Relaxed structures: Si3C

The amount of B in Si3C was varied, by putting it in place of one C atom in cells of 64, 36 and 16 atoms. In each cell the atoms and the lattice relaxed.

B substituting for C in Si3C (R3m), 6.25% B, relaxed in PBEsol:
{"group": "R3m", "cell": {"a": 13.219, "c": 18.055}, "sites": [["B", "3a", 0, 0, 0.7487], ["C", "9b", 0.0001, 0.5001, 0.7503], ["C", "9b", 0.0831, 0.1662, 0.4175], ["C", "9b", 0.1666, 0.0833, 0.0838], ["C", "18c", 0.0804, 0.4134, 0.4171], ["Si", "3a", 0, 0, 0.2565], ["Si", "3a", 0, 0, 0.3867], ["Si", "3a", 0, 0, 0.8581], ["Si", "9b", 0.0006, 0.5003, 0.2562], ["Si", "9b", 0.0016, 0.5008, 0.8554], ["Si", "9b", 0.0824, 0.1648, 0.5233], ["Si", "9b", 0.0835, 0.167, 0.0534], ["Si", "9b", 0.0838, 0.1676, 0.924], ["Si", "9b", 0.1667, 0.0834, 0.1893], ["Si", "9b", 0.1668, 0.3335, 0.7199], ["Si", "9b", 0.1701, 0.0851, 0.5898], ["Si", "9b", 0.1713, 0.0856, 0.7204], ["Si", "18c", 0.0001, 0.2499, 0.8559], ["Si", "18c", 0.0835, 0.4165, 0.9233], ["Si", "18c", 0.0844, 0.4166, 0.0536]]}

B substituting for C in Si3C (R3m), 11.1% B, relaxed in PBEsol:
36
Lattice="6.0095 -4.7975 1.6551 -6.0095 -3.8321 3.3272 -5.9985 -3.8289 -6.6318" pbc="T T T"
Si -7.371 -4.798 -4.964
Si -5.03 -4.796 -4.97
C 1.503 -7.666 -3.314
Si -7.391 -7.64 -3.269
Si -5.026 -7.643 -3.274
C -4.482 -5.727 -3.294
Si -2.578 -5.748 -3.321
Si -7.371 -10.53 -1.655
Si -5.03 -10.536 -1.657
Si -2.578 -8.632 -1.656
Si -1.402 -6.706 -1.651
Si 0.945 -6.712 -1.661
Si -5.033 -4.791 -1.659
C -4.515 -2.897 -1.672
Si -2.617 -2.858 -1.668
C -4.482 -8.619 -1.624
Si -8.616 -6.695 -1.631
Si -7.395 -4.788 -1.639
Si -7.395 -7.655 0.016
Si -5.033 -7.671 0.004
C -4.478 -5.751 0.004
Si -2.569 -5.739 0.024
Si -1.394 -3.806 -0.034
Si 0.97 -3.81 -0.039
C -4.515 -8.629 1.637
Si -2.617 -8.646 1.674
Si -1.394 -6.756 1.67
Si 0.97 -6.759 1.663
Si -7.374 -4.796 1.657
Si -5.025 -4.792 1.664
B 1.482 -4.796 1.657
Si 3.459 -4.799 1.653
C -4.486 -2.903 1.673
Si -2.578 -2.889 1.664
C -4.486 -5.729 3.305
Si -2.578 -5.744 3.312

B substituting for C in Si3C (R3m), 25% B, relaxed in PBEsol:
{"group": "R3m", "cell": {"a": 6.737, "c": 17.91}, "sites": [["B", "3a", 0, 0, 0.7454], ["C", "9b", 0.0011, 0.5006, 0.7515], ["Si", "3a", 0, 0, 0.2543], ["Si", "3a", 0, 0, 0.3873], ["Si", "3a", 0, 0, 0.8539], ["Si", "9b", 0.1687, 0.3374, 0.1916], ["Si", "9b", 0.1692, 0.3383, 0.7207], ["Si", "9b", 0.1714, 0.3428, 0.5892]]}
